Relaxed structures: VS2

In VS2, one V atom in 8 was replaced by Sc or Ta. All runs used one cell of 24 atoms, in which the atoms and the lattice relaxed.

Sc substituting for V in VS2 (P63/mmc), 1 in 8, spin-polarized, relaxed in r2SCAN+D3(BJ) (VASP):
{"group": "P-6m2", "cell": {"a": 6.446, "c": 11.934}, "sites": [["S", "2g", 0, 0, 0.3773], ["S", "2i", "2/3", "1/3", 0.1199], ["S", "6n", 0.1764, 0.3528, 0.1272], ["S", "6n", 0.5002, 0.0004, 0.3774], ["Sc", "1a", 0, 0, 0], ["V", "1f", "2/3", "1/3", 0.5], ["V", "3j", 0.0093, 0.5046, 0], ["V", "3k", 0.1667, 0.3335, 0.5]]}

Sc substituting for V in VS2 (P63/mmc), 1 in 8, spin-polarized, relaxed in rev-vdW-DF2 (VASP):
{"group": "P-6m2", "cell": {"a": 6.412, "c": 11.794}, "sites": [["S", "2g", 0, 0, 0.3755], ["S", "2i", "2/3", "1/3", 0.1206], ["S", "6n", 0.1761, 0.3522, 0.1306], ["S", "6n", 0.5003, 0.0006, 0.3755], ["Sc", "1a", 0, 0, 0], ["V", "1f", "2/3", "1/3", 0.5], ["V", "3j", 0.0153, 0.5077, 0], ["V", "3k", 0.1667, 0.3334, 0.5]]}

Ta substituting for V in VS2 (P63/mmc), 1 in 8, spin-polarized, relaxed in r2SCAN+D3(BJ) (VASP):
{"group": "P-6m2", "cell": {"a": 6.389, "c": 12.081}, "sites": [["S", "2g", 0, 0, 0.3781], ["S", "2i", "2/3", "1/3", 0.1216], ["S", "6n", 0.1708, 0.3416, 0.1256], ["S", "6n", 0.5001, 0.0002, 0.3782], ["Ta", "1a", 0, 0, 0], ["V", "1f", "2/3", "1/3", 0.5], ["V", "3j", 0.5001, 0.0002, 0], ["V", "3k", 0.1667, 0.3333, 0.5]]}

Ta substituting for V in VS2 (P63/mmc), 1 in 8, spin-polarized, relaxed in rev-vdW-DF2 (VASP):
{"group": "P-6m2", "cell": {"a": 6.368, "c": 11.915}, "sites": [["S", "2g", 0, 0, 0.3761], ["S", "2i", "2/3", "1/3", 0.1233], ["S", "6n", 0.1715, 0.343, 0.1281], ["S", "6n", 0.5001, 0.0002, 0.3761], ["Ta", "1a", 0, 0, 0], ["V", "1f", "2/3", "1/3", 0.5], ["V", "3j", 0.0014, 0.5007, 0], ["V", "3k", 0.1667, 0.3335, 0.5]]}
